Ca2SrBr6 (P-62m)

This crystal was derived from Ba2SrBr6 (P-62m) by replacing Ba by Ca.

Method
r2SCAN: meta-GGA DFT (our DFT code), gave the structure
HSE06: hybrid DFT (our DFT code), at the r2SCAN geometry
PBEsol: plane-wave DFT (our DFT code), relaxed for itself
PET-MAD-S 1.6: machine-learned potential, relaxed for itself

Computing times, on virtual CPUs of a shared AMD EPYC server
Method | k-points | One run
r2SCAN (our DFT code) | 4×4×6 | 40 s on 1 CPU
PBEsol (our DFT code) | 4×4×6 | 29 s on 1 CPU
LAK (VASP) | 4×4×6 | not given
PBE0 (VASP) | 2×2×3 | not given
HSE06 (our DFT code) | 2×2×3 | 43 s on 1 CPU
HSE06+BSE (VASP) | 3×3×5 | not given
PET-MAD-S 1.6 | n/a | under 1 s on 1 CPU
One run is the wall time to compute the 9-atom cell from scratch, at fixed geometry with those k-points, plus any analysis of its bands, orbitals and charges, which differs between methods. The time of a method with +BSE in its name includes its semilocal bands and screening, but not the run whose gap it borrows.

The formation energy's elemental references include the Br2 molecule.

Structure
The crystal is hexagonal, P-62m (No. 189), with a = 7.912 Å, c = 4.737 Å. Its sites are Br 3f (0, 0.2659, 0), 3g (0, 0.5937, 1/2); Sr 1b (0, 0, 1/2); Ca 2c (1/3, 2/3, 0).

Stability
At 0 K, r2SCAN finds it unstable, with imaginary vibration at the zone centre (down to 76i cm⁻¹).

Properties
Property | r2SCAN | HSE06 | PBEsol | PET-MAD-S 1.6
Band gap (eV) | 4.44 | 5.03 | 3.73 | n/a
Formation energy (eV/atom) | −2.381 | n/a | −2.163 | −2.394
Volume per atom (Å³) | 28.54 | n/a | 27.27 | 28.46
Harmonic-mean electron mass (m_e) | 0.606 | n/a | 0.501 | n/a
Long-wavelength refractive index | 1.91 | n/a | 2.03 | n/a
Highest TO phonon at Γ (cm⁻¹) | 172 | n/a | 175 | 176

In r2SCAN the gap is direct; the valence edge is mainly Br p; the conduction edge is mainly Ca d. Excitons were added by the Bethe-Salpeter equation (HSE06+BSE, in VASP), on r2SCAN bands moved rigidly to the gap of HSE06. The equation's k-mesh and limited bands can put its refractive index 5% off, or 10% near the absorption edge. HSE06's gap is often 1 to 3 eV too narrow in a wide-gap crystal, and about 1 eV in a thin film, which puts the excitons too low by as much, and an index up to 15% too high. In HSE06+BSE, the mean refractive index at 589 nm is 2.11.